Relaxed structures: LaBiFe2O6

Hydrostatic pressure was applied to LaBiFe2O6. The atoms and the lattice relaxed at each pressure.

LaBiFe2O6 (R32), at 2.5 GPa, spin-polarized, relaxed in PBEsol (VASP):
{"group": "R32", "cell": {"a": 5.435, "c": 12.935}, "sites": [["Bi", "3b", 0, 0, 0.5], ["Fe", "6c", 0, 0, 0.2506], ["La", "3a", 0, 0, 0], ["O", "9d", 0, 0.4461, 0], ["O", "9e", 0, 0.5647, 0.5]]}

LaBiFe2O6 (R32), at 5 GPa, spin-polarized, relaxed in PBEsol (VASP):
{"group": "R32", "cell": {"a": 5.409, "c": 12.872}, "sites": [["Bi", "3b", 0, 0, 0.5], ["Fe", "6c", 0, 0, 0.2505], ["La", "3a", 0, 0, 0], ["O", "9d", 0, 0.4476, 0], ["O", "9e", 0, 0.5631, 0.5]]}

LaBiFe2O6 (R32), at 7.5 GPa, spin-polarized, relaxed in PBEsol (VASP):
{"group": "R32", "cell": {"a": 5.385, "c": 12.813}, "sites": [["Bi", "3b", 0, 0, 0.5], ["Fe", "6c", 0, 0, 0.2505], ["La", "3a", 0, 0, 0], ["O", "9d", 0, 0.449, 0], ["O", "9e", 0, 0.5616, 0.5]]}
